Relaxed structures: W2Mo2Se7Te

In W2Mo2Se7Te, one Te atom in 4 was replaced by As or Bi. All runs used one cell of 48 atoms, in which the atoms and the lattice relaxed.

W2Mo2Se7Te (Cm), relaxed in r2SCAN+D3(BJ):
{"group": "Cm", "cell": {"a": 27.085, "b": 3.33, "c": 5.759, "beta": 102.24}, "sites": [["Mo", "2a", 0.1266, 0, 0.4595], ["Mo", "2a", 0.3719, 0.5, 0.5431], ["Se", "2a", 0.0644, 0.5, 0.2305], ["Se", "2a", 0.0644, 0, 0.733], ["Se", "2a", 0.1891, 0.5, 0.3559], ["Se", "2a", 0.1891, 0, 0.856], ["Se", "2a", 0.3088, 0, 0.6405], ["Se", "2a", 0.3104, 0.5, 0.1443], ["Se", "2a", 0.4344, 0, 0.7672], ["Te", "2a", 0.4426, 0.5, 0.2763], ["W", "2a", 0.1269, 0.5, 0.9615], ["W", "2a", 0.3715, 0, 0.0321]]}

W2Mo2Se7Te (Cm), relaxed in rVV10:
{"group": "Cm", "cell": {"a": 27.314, "b": 3.386, "c": 5.856, "beta": 102.34}, "sites": [["Mo", "2a", 0.1266, 0, 0.4594], ["Mo", "2a", 0.3719, 0.5, 0.5433], ["Se", "2a", 0.0637, 0, 0.7323], ["Se", "2a", 0.0638, 0.5, 0.2297], ["Se", "2a", 0.1898, 0.5, 0.3567], ["Se", "2a", 0.1898, 0, 0.8565], ["Se", "2a", 0.3081, 0, 0.6397], ["Se", "2a", 0.3097, 0.5, 0.1437], ["Se", "2a", 0.4351, 0, 0.768], ["Te", "2a", 0.4433, 0.5, 0.277], ["W", "2a", 0.1269, 0.5, 0.9614], ["W", "2a", 0.3714, 0, 0.0321]]}

As substituting for Te in W2Mo2Se7Te (Cm), 1 in 4, relaxed in r2SCAN+D3(BJ):
48
Lattice="-1.1822 -6.652 5.635 1.1825 -6.6522 -5.6351 12.2512 1.6627 5.4982" pbc="T T T"
As 2.414 -6.652 -3.411
Se 5.712 -6.652 -2.719
Mo 3.69 -6.652 -1.205
Mo 3.659 -3.317 -1.16
Se 1.861 -8.299 -0.624
Se 1.861 -5.005 -0.624
Se 1.848 -1.646 -0.569
Se 8.372 -6.653 -0.211
Se 8.371 -3.325 -0.213
Se 5.102 -8.322 0.076
Se 5.102 -4.982 0.076
Se 11.606 -6.644 0.463
Mo 9.796 -8.313 1.061
Mo 9.791 -4.989 1.062
W 3.102 -11.695 1.612
W 3.087 -8.312 1.581
W 3.087 -4.992 1.581
W 3.101 -1.61 1.612
Te 1.062 -10.021 2.179
Te 1.045 -6.652 2.18
Te 1.062 -3.283 2.179
Se 7.783 -8.315 2.606
Se 7.779 -4.989 2.605
Se 7.785 -1.665 2.606
Se 4.454 -9.979 2.895
Se 4.461 -6.652 2.891
Se 4.453 -3.326 2.895
Se 11.008 -8.315 3.29
Se 11.017 -4.989 3.282
Se 11.008 -1.663 3.29
W 9.195 -9.978 3.891
W 9.197 -6.649 3.885
W 9.197 -3.33 3.885
W 9.194 0 3.891
Mo 2.482 -6.652 4.468
Mo 2.477 -3.335 4.475
Se 0.665 -5.006 5.066
Se 7.193 -6.653 5.422
Se 7.193 -3.326 5.422
Se 3.925 -8.309 5.712
Se 3.925 -4.995 5.712
Se 10.425 -9.986 6.098
Se 10.42 -6.653 6.091
Se 10.42 -3.326 6.092
Mo 8.614 -8.318 6.695
Mo 8.612 -4.989 6.696
Se 6.6 -4.988 8.241
Se 9.824 -4.989 8.926

As substituting for Te in W2Mo2Se7Te (Cm), 1 in 4, relaxed in rVV10:
48
Lattice="-1.2013 -6.7637 5.7289 1.2012 -6.7637 -5.7289 12.3593 1.691 5.5713" pbc="T T T"
As 2.417 -6.764 -3.475
Se 5.787 -6.764 -2.768
Mo 3.725 -6.764 -1.232
Mo 3.694 -3.372 -1.183
Se 1.863 -8.438 -0.64
Se 1.863 -5.09 -0.64
Se 1.848 -1.673 -0.584
Se 8.436 -6.764 -0.228
Se 8.435 -3.381 -0.23
Se 5.166 -8.461 0.072
Se 5.166 -5.066 0.072
Se 11.732 -6.755 0.458
Mo 9.888 -8.452 1.065
Mo 9.883 -5.072 1.066
W 3.127 -11.894 1.634
W 3.114 -8.452 1.602
W 3.114 -5.076 1.602
W 3.127 -1.634 1.634
Te 1.053 -10.189 2.21
Te 1.036 -6.764 2.212
Te 1.053 -3.338 2.21
Se 7.837 -8.454 2.634
Se 7.833 -5.072 2.633
Se 7.839 -1.692 2.634
Se 4.507 -10.147 2.939
Se 4.515 -6.764 2.936
Se 4.507 -3.381 2.939
Se 11.124 -8.454 3.332
Se 11.135 -5.073 3.324
Se 11.124 -1.691 3.332
W 9.277 -10.145 3.943
W 9.279 -6.76 3.936
W 9.279 -3.386 3.936
W 9.276 0 3.943
Mo 2.498 -6.764 4.538
Mo 2.492 -3.392 4.546
Se 0.647 -5.091 5.145
Se 7.238 -6.764 5.498
Se 7.238 -3.381 5.498
Se 3.97 -8.448 5.802
Se 3.97 -5.079 5.802
Se 10.532 -10.154 6.187
Se 10.526 -6.764 6.18
Se 10.526 -3.381 6.18
Mo 8.687 -8.458 6.793
Mo 8.685 -5.073 6.794
Se 6.636 -5.072 8.364
Se 9.921 -5.073 9.062

Bi substituting for Te in W2Mo2Se7Te (Cm), 1 in 4, spin-polarized, relaxed in r2SCAN+D3(BJ):
48
Lattice="-1.1868 -6.6289 5.6452 1.1869 -6.6289 -5.6453 12.4289 1.6572 5.5357" pbc="T T T"
Bi 2.062 -6.629 -3.467
Se 5.771 -6.629 -2.707
Mo 3.751 -6.629 -1.16
Mo 3.739 -3.324 -1.15
Se 1.925 -8.28 -0.585
Se 1.924 -4.978 -0.585
Se 1.933 -1.639 -0.582
Se 8.491 -6.629 -0.196
Se 8.491 -3.315 -0.197
Se 5.184 -8.29 0.104
Se 5.184 -4.968 0.104
Se 11.721 -6.632 0.473
Mo 9.913 -8.288 1.083
Mo 9.914 -4.972 1.082
W 3.206 -11.666 1.593
W 3.166 -8.3 1.608
W 3.166 -4.958 1.608
W 3.206 -1.592 1.593
Te 1.125 -9.998 2.199
Te 1.12 -6.629 2.2
Te 1.125 -3.259 2.199
Se 7.895 -8.287 2.626
Se 7.897 -4.972 2.628
Se 7.896 -1.657 2.625
Se 4.545 -9.965 2.911
Se 4.545 -6.629 2.904
Se 4.545 -3.293 2.911
Se 11.13 -8.287 3.313
Se 11.122 -4.972 3.317
Se 11.13 -1.656 3.312
W 9.311 -9.944 3.91
W 9.311 -6.632 3.915
W 9.311 -3.311 3.916
W 9.311 0.001 3.91
Mo 2.561 -6.629 4.485
Mo 2.552 -3.305 4.495
Se 0.747 -4.99 5.063
Se 7.304 -6.629 5.449
Se 7.304 -3.314 5.449
Se 4.016 -8.292 5.728
Se 4.016 -4.966 5.728
Se 10.535 -9.941 6.118
Se 10.541 -6.631 6.123
Se 10.541 -3.313 6.123
Mo 8.726 -8.285 6.727
Mo 8.73 -4.972 6.726
Se 6.711 -4.972 8.268
Se 9.944 -4.972 8.956

Bi substituting for Te in W2Mo2Se7Te (Cm), 1 in 4, spin-polarized, relaxed in rVV10:
48
Lattice="-1.2062 -6.7418 5.7393 1.2062 -6.7418 -5.7393 12.5333 1.6854 5.6072" pbc="T T T"
Bi 2.064 -6.742 -3.532
Se 5.847 -6.742 -2.755
Mo 3.788 -6.741 -1.186
Mo 3.774 -3.379 -1.172
Se 1.928 -8.421 -0.6
Se 1.928 -5.063 -0.6
Se 1.934 -1.667 -0.598
Se 8.551 -6.742 -0.216
Se 8.551 -3.371 -0.217
Se 5.25 -8.431 0.1
Se 5.25 -5.052 0.101
Se 11.841 -6.745 0.465
Mo 10 -8.429 1.085
Mo 10.001 -5.056 1.084
W 3.233 -11.867 1.614
W 3.196 -8.439 1.631
W 3.196 -5.044 1.631
W 3.233 -1.617 1.614
Te 1.117 -10.167 2.23
Te 1.11 -6.742 2.231
Te 1.117 -3.317 2.23
Se 7.945 -8.428 2.652
Se 7.947 -5.056 2.655
Se 7.946 -1.685 2.652
Se 4.598 -10.135 2.956
Se 4.6 -6.742 2.951
Se 4.598 -3.348 2.956
Se 11.243 -8.429 3.353
Se 11.233 -5.056 3.358
Se 11.243 -1.684 3.353
W 9.388 -10.114 3.958
W 9.388 -6.746 3.965
W 9.388 -3.367 3.965
W 9.388 0.001 3.959
Mo 2.576 -6.742 4.558
Mo 2.568 -3.363 4.567
Se 0.728 -5.074 5.142
Se 7.345 -6.741 5.524
Se 7.344 -3.371 5.524
Se 4.062 -8.433 5.819
Se 4.062 -5.051 5.819
Se 10.636 -10.11 6.204
Se 10.644 -6.744 6.21
Se 10.644 -3.369 6.21
Mo 8.794 -8.426 6.824
Mo 8.799 -5.056 6.822
Se 6.741 -5.056 8.388
Se 10.038 -5.057 9.091
